Relaxed structures: NiCuAl

Films of NiCuAl with (010) faces were cut to different thicknesses. Each has the bulk's composition, and bare surfaces. Indices refer to the conventional cell of the ordered crystal (Cmcm). The in-plane lattice was held at the bulk's, and all atoms relaxed.

The (010) surface of NiCuAl (Cmcm), 5.9 Å film, relaxed in r2SCAN:
6
Lattice="3.86 0 0 0 3.0669 0 0 0 17.0434" pbc="T T F"
Al 2.895 1.533 6.459
Ni 0.965 0 6.657
Cu 2.895 0 8.485
Cu 0.965 1.533 8.558
Ni 2.895 1.533 10.387
Al 0.965 0 10.584

The (010) surface of NiCuAl (Cmcm), 5.9 Å film, relaxed in PBEsol:
6
Lattice="3.8098 0 0 0 3.126 0 0 0 17.0434" pbc="T T F"
Al 2.857 1.563 6.484
Ni 0.952 0 6.679
Cu 2.857 0 8.488
Cu 0.952 1.563 8.555
Ni 2.857 1.563 10.365
Al 0.952 0 10.56

The (010) surface of NiCuAl (Cmcm), 11.7 Å film, relaxed in r2SCAN:
12
Lattice="3.86 0 0 0 3.0669 0 0 0 22.898" pbc="T T F"
Al 2.895 1.533 6.462
Ni 0.965 0 6.58
Cu 2.895 0 8.504
Cu 0.965 1.533 8.485
Al 0.965 0 10.442
Ni 2.895 1.533 10.518
Ni 0.965 1.533 12.38
Al 2.895 0 12.456
Cu 0.965 0 14.394
Cu 2.895 1.533 14.412
Ni 2.895 0 16.318
Al 0.965 1.533 16.436

The (010) surface of NiCuAl (Cmcm), 11.7 Å film, relaxed in PBEsol:
12
Lattice="3.8098 0 0 0 3.126 0 0 0 22.898" pbc="T T F"
Al 2.857 1.563 6.53
Ni 0.952 0 6.645
Cu 2.857 0 8.538
Cu 0.952 1.563 8.522
Al 0.952 0 10.444
Ni 2.857 1.563 10.527
Ni 0.952 1.563 12.371
Al 2.857 0 12.454
Cu 0.952 0 14.36
Cu 2.857 1.563 14.376
Ni 2.857 0 16.253
Al 0.952 1.563 16.368

The (010) surface of NiCuAl (Cmcm), 17.6 Å film, relaxed in r2SCAN:
18
Lattice="3.86 0 0 0 3.0669 0 0 0 28.7526" pbc="T T F"
Al 2.895 1.533 6.427
Ni 0.965 0 6.544
Cu 0.965 1.533 8.449
Cu 2.895 0 8.472
Al 0.965 0 10.403
Ni 2.895 1.533 10.493
Ni 0.965 1.533 12.332
Al 2.895 0 12.44
Cu 0.965 0 14.342
Cu 2.895 1.533 14.41
Al 0.965 1.533 16.312
Ni 2.895 0 16.42
Ni 0.965 0 18.26
Al 2.895 1.533 18.349
Cu 2.895 0 20.304
Cu 0.965 1.533 20.281
Ni 2.895 1.533 22.209
Al 0.965 0 22.326

The (010) surface of NiCuAl (Cmcm), 17.6 Å film, relaxed in PBEsol:
18
Lattice="3.8098 0 0 0 3.126 0 0 0 28.7526" pbc="T T F"
Al 2.857 1.563 6.535
Ni 0.952 0 6.642
Cu 2.857 0 8.541
Cu 0.952 1.563 8.521
Al 0.952 0 10.439
Ni 2.857 1.563 10.533
Ni 0.952 1.563 12.356
Al 2.857 0 12.471
Cu 0.952 0 14.345
Cu 2.857 1.563 14.408
Al 0.952 1.563 16.282
Ni 2.857 0 16.396
Ni 0.952 0 18.219
Al 2.857 1.563 18.313
Cu 2.857 0 20.232
Cu 0.952 1.563 20.211
Ni 2.857 1.563 22.111
Al 0.952 0 22.217
